Crystal record: InFeI3 (C2/m)

This crystal was modelled from InMnI3 (C2/m) by replacing Mn by Fe.

Method
r2SCAN+rVV10: meta-GGA DFT (VASP), gave the structure
HSE06: hybrid DFT (VASP), at the r2SCAN+rVV10 geometry
rev-vdW-DF2: plane-wave DFT (VASP), relaxed for itself

Computing times, on virtual CPUs of a shared Intel Xeon server
Method | k-points | One run
r2SCAN+rVV10 (VASP) | 3×3×5 | not given
rev-vdW-DF2 (VASP) | 3×3×5 | not given
HSE06 (VASP) | 2×2×3 | not given
PBEsol+DMFT (w2dynamics) | 6×4×4 | 12 min on 8 CPUs
One run is the wall time to compute the 10-atom cell from scratch, at fixed geometry with those k-points, plus any analysis of its bands, orbitals and charges, which differs between methods. DMFT's k-points and times are for primitive cells, which can have fewer atoms, and one run covers its bands and all the iterations of its loop.

The cell's proportions changed by 31% as it relaxed. Spin-orbit coupling is left out of the properties listed below, though the crystal holds I. The formation energy's elemental references include the I2 molecule. The spins were started parallel, and another order may lie lower.

Structure
data_InFeI3
_symmetry_space_group_name_H-M 'C2/m'
_symmetry_Int_Tables_number 12
_cell_length_a 13.233
_cell_length_b 9.464
_cell_length_c 6.159
_cell_angle_alpha 90
_cell_angle_beta 94.13
_cell_angle_gamma 90
loop_
_atom_site_label
_atom_site_fract_x
_atom_site_fract_y
_atom_site_fract_z
Fe1 0 0.1297 0
In1 0.3096 0 0.14
I1 0.1195 0 0.7413
I2 0.1249 0.2792 0.2545

In has 5 I at 3.37 to 3.70 Å.

Properties
Band gap (eV): r2SCAN+rVV10 gives 0.59, HSE06 gives 1.23, rev-vdW-DF2 gives 0.02
Formation energy (eV/atom): r2SCAN+rVV10 gives −0.598, rev-vdW-DF2 gives −0.496
Spin moment per atom (μB): r2SCAN+rVV10 gives 0.80, HSE06 gives 0.80, rev-vdW-DF2 gives 0.80
Volume per atom (Å³): r2SCAN+rVV10 gives 38.47, rev-vdW-DF2 gives 37.99

In r2SCAN+rVV10 the valence edge is mainly Fe d and I p; the conduction edge is mainly Fe d. Dynamical mean-field theory (PBEsol+DMFT in w2dynamics; U = 7.2 eV and J = 0.82 eV on Fe d; a static U of 3 eV on I p) describes the paramagnet at 600 K. Such results depend on U and J, and a gap is typically 0.6 eV off. The paramagnet is an insulator, whose states are 76% Fe d just below the gap and 77% just above. It has a gap of about 1.8 eV and unscreened d moments of up to 3.8 μB.